Relaxed structures: AlF3

One point defect at a time was put into AlF3: F vacancy; F interstitial. The perfect cell has 32 atoms. Its lattice was held, and the atoms relaxed.

A neutral F vacancy in AlF3 (Pm-3m), 32-atom cell, spin-polarized, relaxed in PBEsol (VASP):
{"group": "P4/mmm", "cell": {"a": 7.216, "c": 7.216}, "sites": [["Al", "2g", 0, 0, 0.2464], ["Al", "2h", 0.5, 0.5, 0.2501], ["Al", "4i", 0, 0.5, 0.2493], ["F", "1b", 0, 0, 0.5], ["F", "1c", 0.5, 0.5, 0], ["F", "1d", 0.5, 0.5, 0.5], ["F", "2e", 0, 0.5, 0.5], ["F", "2f", 0, 0.5, 0], ["F", "8s", 0, 0.2498, 0.2458], ["F", "8t", 0.25, 0.5, 0.2505]]}

A neutral F interstitial in AlF3 (Pm-3m), 32-atom cell, spin-polarized, relaxed in PBEsol (VASP):
{"group": "Pm-3m", "cell": {"a": 7.216}, "sites": [["Al", "8g", 0.2503, 0.2503, 0.2503], ["F", "1a", 0, 0, 0], ["F", "12i", 0, 0.253, 0.253], ["F", "12j", 0.2507, 0.2507, 0.5]]}
